Computed properties of IrRh3In4 (Im-3m)

This crystal was derived from RhIn (Pm-3m) by replacing 25% of the Rh by Ir in an ordered pattern.

Method
The geometry is from r2SCAN (our DFT code, 500 eV cutoff) under symmetry constraints. Single-point runs followed with RPA@r2SCAN (VASP). Values from the hybrid HSE06 (our DFT code) and PBEsol (our DFT code) follow a separate relaxation.

Computing times, on virtual CPUs of a shared AMD EPYC server
Method | k-points | One run
r2SCAN (our DFT code) | 9×9×9 | 38 s on 1 CPU
PBEsol (our DFT code) | 9×9×9 | 25 s on 1 CPU
TM (VASP) | 9×9×9 | not given
r2SCAN+SOC (our DFT code) | 9×9×9 | 53 s on 2 CPUs
HSE06 (our DFT code) | 7×7×7 | 32 s on 8 CPUs
RPA@r2SCAN (VASP) | n/a | not given
PBEsol+DMFT (w2dynamics) | 10×10×10 | not given
One run is the wall time to compute the 8-atom cell from scratch, at fixed geometry with those k-points, plus any analysis of its bands, orbitals and charges, which differs between methods. The RPA's time for a cell covers about twenty starts of its program, on the primitive cell and several k-meshes, which count as one run. DMFT's k-points and times are for primitive cells, which can have fewer atoms, and one run covers its bands and all the iterations of its loop.

The RPA's numerical error is about 5 meV per atom in a crystal with a clear gap and 15 in one without, or at times three times that, so it doesn't resolve smaller differences. HSE06 tends to make a metal's bands too wide and its moments too large, so a GGA is often nearer to measurement. The density of states is a broadened average over interpolated bands, and can be 20% or more from the value at the Fermi level itself.

Structure
Cubic, Im-3m (No. 229), with a = 6.418 Å
Ir 2a (0, 0, 0)
Rh 6b (0, 0, 1/2)
In 8c (1/4, 1/4, 1/4)

Stability
At 0 K, r2SCAN finds no imaginary vibration at the zone centre, though PBEsol finds almost no stiffness against one strain. Its r2SCAN energy of mixing from RhIn and IrIn in the Pm-3m structure is −7 meV/atom. In RPA@r2SCAN (VASP), at the r2SCAN geometry, this crystal's energy of mixing from RhIn and IrIn in the Pm-3m structure is 0.7 meV/atom.

Properties
Formation energy (eV/atom): r2SCAN gives −0.421, HSE06 gives −0.552, PBEsol gives −0.334, RPA@r2SCAN gives −0.425
Volume per atom (Å³): r2SCAN gives 16.53, HSE06 gives 16.42, PBEsol gives 16.30
Density of states within 0.4 eV of E_F (states/eV per atom): r2SCAN gives 0.45, HSE06 gives 0.33, PBEsol gives 0.48

It has no band gap in r2SCAN, and the states at the Fermi level are mainly Rh d and In p. It has none in HSE06 either. Dynamical mean-field theory (PBEsol+DMFT in w2dynamics; U = 4.5 eV and J = 0.67 eV on Rh d) describes the paramagnet at 600 K. Such results depend on U and J. The paramagnet is a Fermi liquid. It has a mass enhancement of 1.1 and no large unscreened d moment.